Computed properties of Tl3BiSbCl9 (P3m1)

This crystal was modelled from Cs3BiSbBr9 (P3m1; itself made from Cs3Sb2Br9 by substitution) by replacing Br by Cl, then replacing Cs by Tl.

Method
VASP relaxed the cell in PBE, with PBE PAW potentials (Cl, Sb, Tl_d, Bi_d), a 450 eV cutoff, Gaussian smearing of 0.02 eV. That geometry also served for the hybrid HSE06@PBE (GPAW).

Computing times, on virtual CPUs of a shared server
Method | k-points | One run
PBE (VASP) | 4×4×3 | not given
HSE06@PBE (GPAW) | 2×2×2 | 2.9 min on 4 CPUs
One run is the wall time to compute the 14-atom cell from scratch, at fixed geometry with those k-points, plus any analysis of its bands, orbitals and charges, which differs between methods.

An atom moved by 0.9 Å as the cell relaxed, so its bonds may not be those that it was built with. A machine-learned potential finds that this structure, once disturbed, distorts and gains at least 20 meV per atom. Spin-orbit coupling is left out of the properties listed below, though the crystal holds Bi and Tl.

Structure
The crystal is trigonal (P3m1). Its primitive cell in POSCAR format:
Tl3BiSbCl9
1.0
6.6946 0 -3.8651
-6.6946 0 -3.8651
0 9.4463 0
Cl Sb Tl Bi
9 1 3 1
Direct
0.989 0.4945 0.6627
0.1521 0.8479 0.3505
0.5055 0.011 0.6627
0.8351 0.6702 0.999
0.1521 0.3041 0.3505
0.6959 0.8479 0.3505
0.5055 0.4945 0.6627
0.8351 0.1649 0.999
0.3298 0.1649 0.999
0 0 0.1992
0 0 0.6294
0.6667 0.3333 0.4065
0.3333 0.6667 0.888
0.6667 0.3333 0.8403

Properties
Band gap (eV): PBE gives 2.62, HSE06@PBE gives 3.34
Formation energy (eV/atom): PBE gives −1.007
Volume per atom (Å³): PBE gives 34.92
Harmonic-mean electron mass (m_e): PBE gives 0.967

In PBE the gap is indirect; the valence edge is mainly Cl p; the conduction edge is mainly Bi p, Sb p and Cl p. mBJ in the program VASP has no result, as it failed a test of convergence. The machine-learned potential PET-MAD-S 1.6 has no result, as it relaxes the crystal to another structure.